Computed properties of BaLaPt2Bi2 (P-3m1)

BaLaPt2Bi2 was built from BaLaNi2As2 (P-3m1) by replacing As by Bi, then replacing Ni by Pt.

Our DFT code relaxed the cell in r2SCAN, with our DFT code's soft PAW datasets, plane waves to 500 eV, Gaussian smearing of 0.1 eV. A copy was also relaxed with the hybrid HSE06 (our DFT code) and PBEsol (our DFT code).

Computing times, on virtual CPUs of a shared AMD EPYC server
Method | k-points | One run
r2SCAN (our DFT code) | 10×10×4 | 62 s on 1 CPU
PBEsol (our DFT code) | 10×10×4 | 38 s on 1 CPU
revTPSS (VASP) | 10×10×4 | not given
HSE06 (our DFT code) | 8×8×3 | 57 s on 4 CPUs
One run is the wall time to compute the 6-atom cell from scratch, at fixed geometry with those k-points, plus any analysis of its bands, orbitals and charges, which differs between methods.

HSE06 tends to make a metal's bands too wide and its moments too large, so a GGA is often nearer to measurement. The density of states is a broadened average over interpolated bands, and can be 20% or more from the value at the Fermi level itself.

data_BaLaPt2Bi2
_symmetry_space_group_name_H-M 'P-3m1'
_symmetry_Int_Tables_number 164
_cell_length_a 4.685
_cell_length_b 4.685
_cell_length_c 9.239
_cell_angle_alpha 90
_cell_angle_beta 90
_cell_angle_gamma 120
loop_
_atom_site_label
_atom_site_fract_x
_atom_site_fract_y
_atom_site_fract_z
Pt1 0.3333 0.6667 0.2987
Bi1 0.6667 0.3333 0.253
Ba1 0 0 0
La1 0 0 0.5

At 0 K, r2SCAN finds no imaginary vibration at the zone centre, though the machine-learned potential SevenNet-0 finds a vibration that is very soft or unstable.

Formation energy (eV/atom): r2SCAN gives −1.002, HSE06 gives −1.047, PBEsol gives −0.845
Volume per atom (Å³): r2SCAN gives 29.27, HSE06 gives 29.08, PBEsol gives 28.12
Bulk modulus (GPa): HSE06 gives 65, PBEsol gives 64
Density of states at E_F (states/eV per atom): r2SCAN gives 0.38, HSE06 gives 0.28, PBEsol gives 0.59
Shear modulus (GPa): PBEsol gives 17
Debye temperature from elasticity (K): PBEsol gives 141

It has no band gap in r2SCAN, and the states at the Fermi level are mainly Bi p and Pt d. It has none in HSE06 either. GAM in the program VASP has no result, as it relaxes the parent to another structure.